Relaxed structures: PdNiGe2

A uniaxial stress strained PdNiGe2 along [010]. Positive strain is tensile. Indices refer to the conventional cell of the ordered crystal (Pmn21). The atoms and the rest of the lattice relaxed, so that the only stress is the imposed one.

PdNiGe2 (Pmn21), -2.4% uniaxial strain along [010], relaxed in PBEsol (VASP):
{"group": "Pmn2_1", "cell": {"a": 3.568, "b": 5.403, "c": 6.007}, "sites": [["Ge", "2a", 0, 0.4432, 0.0882], ["Ge", "2a", 0, 0.9245, 0.4101], ["Ni", "2a", 0, 0.2539, 0.6901], ["Pd", "2a", 0, 0.761, 0.8116]]}

PdNiGe2 (Pmn21), -1.2% uniaxial strain along [010], relaxed in PBEsol (VASP):
{"group": "Pmn2_1", "cell": {"a": 3.542, "b": 5.47, "c": 5.994}, "sites": [["Ge", "2a", 0, 0.4429, 0.0866], ["Ge", "2a", 0, 0.9251, 0.411], ["Ni", "2a", 0, 0.2535, 0.6901], ["Pd", "2a", 0, 0.761, 0.8123]]}

PdNiGe2 (Pmn21), +1.2% uniaxial strain along [010], relaxed in PBEsol (VASP):
{"group": "Pmn2_1", "cell": {"a": 3.495, "b": 5.603, "c": 5.961}, "sites": [["Ge", "2a", 0, 0.443, 0.0837], ["Ge", "2a", 0, 0.9261, 0.4125], ["Ni", "2a", 0, 0.2527, 0.6902], ["Pd", "2a", 0, 0.7613, 0.8137]]}

PdNiGe2 (Pmn21), +2.4% uniaxial strain along [010], relaxed in PBEsol (VASP):
{"group": "Pmn2_1", "cell": {"a": 3.459, "b": 5.669, "c": 5.961}, "sites": [["Ge", "2a", 0, 0.4437, 0.0817], ["Ge", "2a", 0, 0.9263, 0.414], ["Ni", "2a", 0, 0.2522, 0.6901], ["Pd", "2a", 0, 0.7617, 0.8141]]}

PdNiGe2 (Pmn21), +2.4% uniaxial strain along [010], other dimensions held, relaxed in PBEsol (VASP):
{"group": "Pmn2_1", "cell": {"a": 3.518, "b": 5.669, "c": 5.979}, "sites": [["Ge", "2a", 0, 0.4444, 0.0839], ["Ge", "2a", 0, 0.9279, 0.4122], ["Ni", "2a", 0, 0.2513, 0.6909], ["Pd", "2a", 0, 0.7606, 0.813]]}
